Crystal record: Fe3TeO6 (R-3)

This crystal was modelled from Mn3TeO6 (R-3) by replacing Mn by Fe.

PBEsol: plane-wave DFT (VASP), gave the structure
CHGNet 0.3.0: machine-learned potential, relaxed for itself
LAK: meta-GGA DFT (VASP), at the PBEsol geometry

Computing times, on virtual CPUs of a shared Intel Xeon server
Method | k-points | One run
PBEsol (VASP) | 5×5×5 | 3.6 min on 6 CPUs
LAK (VASP) | 5×5×5 | 9 min on 8 CPUs
CHGNet 0.3.0 | n/a | under 1 s on 1 CPU
One run is the wall time to compute the 20-atom cell from scratch, at fixed geometry with those k-points, plus any analysis of its bands, orbitals and charges, which differs between methods.

PBEsol often misses the gap of magnetic compounds like this one. The density of states is a broadened average over interpolated bands, and can be 20% or more from the value at the Fermi level itself. Bulk Fe3TeO6 was computed with parallel spins. At its relaxed geometry under PBEsol, the lower of two antiparallel starts ends about 35 meV per magnetic atom lower, so the moment, gap and stability given are not the ground state's.

data_Fe3TeO6
_symmetry_space_group_name_H-M 'R-3'
_symmetry_Int_Tables_number 148
_cell_length_a 8.248
_cell_length_b 8.248
_cell_length_c 11.384
_cell_angle_alpha 90
_cell_angle_beta 90
_cell_angle_gamma 120
loop_
_atom_site_label
_atom_site_fract_x
_atom_site_fract_y
_atom_site_fract_z
O1 0.1989 0.0289 0.1135
O2 0.1731 0.2109 0.4018
Fe1 0.1849 0.2216 0.2289
Te1 0 0 0.5
Te2 0 0 0

At 0 K, CHGNet 0.3.0 finds no imaginary vibration at the zone centre.

Property | Method and value
Formation energy (eV/atom) | PBEsol gives −1.028
Spin moment per atom (μB) | PBEsol gives 1.20, LAK gives 1.20
Volume per atom (Å³) | PBEsol gives 11.18, CHGNet 0.3.0 gives 12.12
Bulk modulus (GPa) | CHGNet 0.3.0 gives 107
Density of states within 0.4 eV of E_F (states/eV per atom) | PBEsol gives 0.52, LAK gives 0.27

It has no band gap in PBEsol, and the states at the Fermi level are mainly Fe d.